Monoclinic Nb3TiO8 from first principles

The starting structure is that of NbO2 (P4_2/mnm), with 1/4 of the Nb replaced by Ti in one ordered arrangement.

How was it computed?
We optimised the atoms and lattice with plane-wave PBE in VASP, keeping the symmetry. For comparison we relaxed it with the machine-learned potential MACE-MPA-0.

Computing times, on virtual CPUs of a shared server
Method | k-points | One run
PBE (VASP) | 7×7×7 | 4.2 min on 16 CPUs
MACE-MPA-0 | n/a | under 1 s on 1 CPU
One run is the wall time to compute the 12-atom cell from scratch, at fixed geometry with those k-points, plus any analysis of its bands, orbitals and charges, which differs between methods.

A machine-learned potential finds that this structure, once disturbed, distorts and gains at least 13 meV per atom. The density of states is a broadened average over interpolated bands, and can be 20% or more from the value at the Fermi level itself. PBE often misses the gap of magnetic compounds like this one. The spins were started parallel, and another order may lie lower.

Where are the atoms?
data_Nb3TiO8
_symmetry_space_group_name_H-M 'C2/m'
_symmetry_Int_Tables_number 12
_cell_length_a 9.714
_cell_length_b 5.954
_cell_length_c 4.853
_cell_angle_alpha 90
_cell_angle_beta 90.75
_cell_angle_gamma 90
loop_
_atom_site_label
_atom_site_fract_x
_atom_site_fract_y
_atom_site_fract_z
O1 0.3526 0 0.2927
O2 0.1004 0.2509 0.2016
O3 0.1466 0 0.7061
Ti1 0 0.5 0
Nb1 0.25 0.25 0.5
Nb2 0 0 0

What does the calculation predict?
Property | PBE | MACE-MPA-0
Formation energy (eV/atom) | −2.676 | −2.733
Spin moment per atom (μB) | 0.06 | n/a
Volume per atom (Å³) | 11.69 | 11.90
Bulk modulus (GPa) | n/a | 213
Density of states within 0.4 eV of E_F (states/eV per atom) | 0.54 | n/a

It has no band gap in PBE, and the states at the Fermi level are mainly Nb d and Ti d. With 9×9×9 k-points in place of 7×7×7, PBE converged to another spin state.

What is known of its stability?
At 0 K, MACE-MPA-0 finds it unstable, with imaginary vibration at the zone centre (down to 153i cm⁻¹).